Relaxed structures: InGa3P2As2

Shear strain was applied to InGa3P2As2 between [0001] and [1-100]. The strain is the decrease of the right angle between them, in hundredths of a radian. Only the atoms relaxed in the strained cells.

InGa3P2As2 (R3m), relaxed in HSE06 (our DFT code):
{"group": "R3m", "cell": {"a": 4.01, "c": 39.558}, "sites": [["As", "3a", 0, 0, 0.4418], ["As", "3a", 0, 0, 0.9363], ["Ga", "3a", 0, 0, 0.2488], ["Ga", "3a", 0, 0, 0.5037], ["Ga", "3a", 0, 0, 0.9985], ["In", "3a", 0, 0, 0.7482], ["P", "3a", 0, 0, 0.1888], ["P", "3a", 0, 0, 0.6838]]}

InGa3P2As2 (R3m), relaxed in WC (SIESTA):
{"group": "R3m", "cell": {"a": 4.023, "c": 39.662}, "sites": [["As", "3a", 0, 0, 0.4419], ["As", "3a", 0, 0, 0.9363], ["Ga", "3a", 0, 0, 0.2487], ["Ga", "3a", 0, 0, 0.5038], ["Ga", "3a", 0, 0, 0.9986], ["In", "3a", 0, 0, 0.7481], ["P", "3a", 0, 0, 0.1888], ["P", "3a", 0, 0, 0.6837]]}

InGa3P2As2 (R3m), +1.12% shear strain between [0001] and [1-100], relaxed in HSE06 (our DFT code):
{"group": "Cm", "cell": {"a": 6.946, "b": 4.01, "c": 13.362, "beta": 99.34}, "sites": [["As", "2a", 0.4357, 0.5, 0.809], ["As", "2a", 0.4415, 0, 0.3255], ["Ga", "2a", 0.0047, 0.5, 0.511], ["Ga", "2a", 0.2489, 0, 0.7463], ["Ga", "2a", 0.4981, 0.5, 0.9956], ["In", "2a", 0.2491, 0.5, 0.2447], ["P", "2a", 0.1828, 0.5, 0.0514], ["P", "2a", 0.1893, 0, 0.5665]]}

InGa3P2As2 (R3m), +1.12% shear strain between [0001] and [1-100], relaxed in PBEsol (our DFT code):
{"group": "Cm", "cell": {"a": 6.915, "b": 3.992, "c": 13.304, "beta": 99.33}, "sites": [["As", "2a", 0.4357, 0.5, 0.809], ["As", "2a", 0.4415, 0, 0.326], ["Ga", "2a", 0.0051, 0.5, 0.5115], ["Ga", "2a", 0.2489, 0, 0.7463], ["Ga", "2a", 0.4981, 0.5, 0.9956], ["In", "2a", 0.2487, 0.5, 0.2442], ["P", "2a", 0.1825, 0.5, 0.0509], ["P", "2a", 0.1895, 0, 0.5666]]}

InGa3P2As2 (R3m), +1.12% shear strain between [0001] and [1-100], relaxed in r2SCAN (our DFT code):
{"group": "Cm", "cell": {"a": 6.933, "b": 4.003, "c": 13.341, "beta": 99.33}, "sites": [["As", "2a", 0.4356, 0.5, 0.8088], ["As", "2a", 0.4417, 0, 0.3262], ["Ga", "2a", 0.0049, 0.5, 0.5113], ["Ga", "2a", 0.2489, 0, 0.7463], ["Ga", "2a", 0.4979, 0.5, 0.9952], ["In", "2a", 0.249, 0.5, 0.2446], ["P", "2a", 0.1825, 0.5, 0.0509], ["P", "2a", 0.1895, 0, 0.5668]]}

InGa3P2As2 (R3m), +1.12% shear strain between [0001] and [1-100], relaxed in WC (SIESTA):
{"group": "Cm", "cell": {"a": 6.969, "b": 4.023, "c": 13.398, "beta": 99.34}, "sites": [["As", "2a", 0.4356, 0.5, 0.8089], ["As", "2a", 0.4414, 0, 0.3258], ["Ga", "2a", 0.0053, 0.5, 0.5115], ["Ga", "2a", 0.2488, 0, 0.7462], ["Ga", "2a", 0.4981, 0.5, 0.9957], ["In", "2a", 0.2487, 0.5, 0.2443], ["P", "2a", 0.1826, 0.5, 0.051], ["P", "2a", 0.1896, 0, 0.5665]]}

InGa3P2As2 (R3m), +2.25% shear strain between [0001] and [1-100], relaxed in HSE06 (our DFT code):
{"group": "Cm", "cell": {"a": 6.946, "b": 4.01, "c": 13.337, "beta": 98.71}, "sites": [["As", "2a", 0.4351, 0.5, 0.809], ["As", "2a", 0.4412, 0, 0.3255], ["Ga", "2a", 0.0057, 0.5, 0.511], ["Ga", "2a", 0.249, 0, 0.7463], ["Ga", "2a", 0.4977, 0.5, 0.9956], ["In", "2a", 0.2499, 0.5, 0.2447], ["P", "2a", 0.1817, 0.5, 0.0514], ["P", "2a", 0.1897, 0, 0.5665]]}

InGa3P2As2 (R3m), +2.25% shear strain between [0001] and [1-100], relaxed in PBEsol (our DFT code):
{"group": "Cm", "cell": {"a": 6.915, "b": 3.992, "c": 13.279, "beta": 98.71}, "sites": [["As", "2a", 0.4351, 0.5, 0.809], ["As", "2a", 0.4409, 0, 0.326], ["Ga", "2a", 0.0063, 0.5, 0.5115], ["Ga", "2a", 0.2491, 0, 0.7462], ["Ga", "2a", 0.4976, 0.5, 0.9956], ["In", "2a", 0.2495, 0.5, 0.2442], ["P", "2a", 0.1814, 0.5, 0.0509], ["P", "2a", 0.1901, 0, 0.5666]]}

InGa3P2As2 (R3m), +2.25% shear strain between [0001] and [1-100], relaxed in r2SCAN (our DFT code):
{"group": "Cm", "cell": {"a": 6.933, "b": 4.003, "c": 13.316, "beta": 98.7}, "sites": [["As", "2a", 0.435, 0.5, 0.8088], ["As", "2a", 0.4413, 0, 0.3262], ["Ga", "2a", 0.006, 0.5, 0.5113], ["Ga", "2a", 0.249, 0, 0.7463], ["Ga", "2a", 0.4974, 0.5, 0.9952], ["In", "2a", 0.2498, 0.5, 0.2446], ["P", "2a", 0.1814, 0.5, 0.0509], ["P", "2a", 0.1901, 0, 0.5668]]}

InGa3P2As2 (R3m), +2.25% shear strain between [0001] and [1-100], relaxed in WC (SIESTA):
{"group": "Cm", "cell": {"a": 6.969, "b": 4.023, "c": 13.372, "beta": 98.71}, "sites": [["As", "2a", 0.435, 0.5, 0.8089], ["As", "2a", 0.441, 0, 0.3258], ["Ga", "2a", 0.0064, 0.5, 0.5115], ["Ga", "2a", 0.249, 0, 0.7461], ["Ga", "2a", 0.4975, 0.5, 0.9957], ["In", "2a", 0.2496, 0.5, 0.2443], ["P", "2a", 0.1814, 0.5, 0.051], ["P", "2a", 0.1902, 0, 0.5665]]}

InGa3P2As2 (R3m), +3.38% shear strain between [0001] and [1-100], relaxed in HSE06 (our DFT code):
{"group": "Cm", "cell": {"a": 6.946, "b": 4.01, "c": 13.312, "beta": 98.07}, "sites": [["As", "2a", 0.4345, 0.5, 0.809], ["As", "2a", 0.4408, 0, 0.3255], ["Ga", "2a", 0.0067, 0.5, 0.511], ["Ga", "2a", 0.2492, 0, 0.7463], ["Ga", "2a", 0.4972, 0.5, 0.9956], ["In", "2a", 0.2508, 0.5, 0.2446], ["P", "2a", 0.1807, 0.5, 0.0514], ["P", "2a", 0.1901, 0, 0.5665]]}

InGa3P2As2 (R3m), +3.38% shear strain between [0001] and [1-100], relaxed in PBEsol (our DFT code):
{"group": "Cm", "cell": {"a": 6.916, "b": 3.992, "c": 13.254, "beta": 98.07}, "sites": [["As", "2a", 0.4345, 0.5, 0.809], ["As", "2a", 0.4404, 0, 0.3261], ["Ga", "2a", 0.0075, 0.5, 0.5114], ["Ga", "2a", 0.2493, 0, 0.7462], ["Ga", "2a", 0.4971, 0.5, 0.9956], ["In", "2a", 0.2501, 0.5, 0.2442], ["P", "2a", 0.1803, 0.5, 0.0509], ["P", "2a", 0.1907, 0, 0.5666]]}

InGa3P2As2 (R3m), +3.38% shear strain between [0001] and [1-100], relaxed in r2SCAN (our DFT code):
{"group": "Cm", "cell": {"a": 6.934, "b": 4.003, "c": 13.291, "beta": 98.07}, "sites": [["As", "2a", 0.4344, 0.5, 0.8088], ["As", "2a", 0.441, 0, 0.3262], ["Ga", "2a", 0.0071, 0.5, 0.5113], ["Ga", "2a", 0.2491, 0, 0.7463], ["Ga", "2a", 0.4968, 0.5, 0.9952], ["In", "2a", 0.2507, 0.5, 0.2446], ["P", "2a", 0.1803, 0.5, 0.0509], ["P", "2a", 0.1906, 0, 0.5668]]}

InGa3P2As2 (R3m), +3.38% shear strain between [0001] and [1-100], relaxed in WC (SIESTA):
{"group": "Cm", "cell": {"a": 6.97, "b": 4.023, "c": 13.347, "beta": 98.08}, "sites": [["As", "2a", 0.4345, 0.5, 0.8089], ["As", "2a", 0.4404, 0, 0.3259], ["Ga", "2a", 0.0076, 0.5, 0.5115], ["Ga", "2a", 0.2494, 0, 0.7461], ["Ga", "2a", 0.497, 0.5, 0.9957], ["In", "2a", 0.2502, 0.5, 0.2443], ["P", "2a", 0.1802, 0.5, 0.051], ["P", "2a", 0.1908, 0, 0.5665]]}
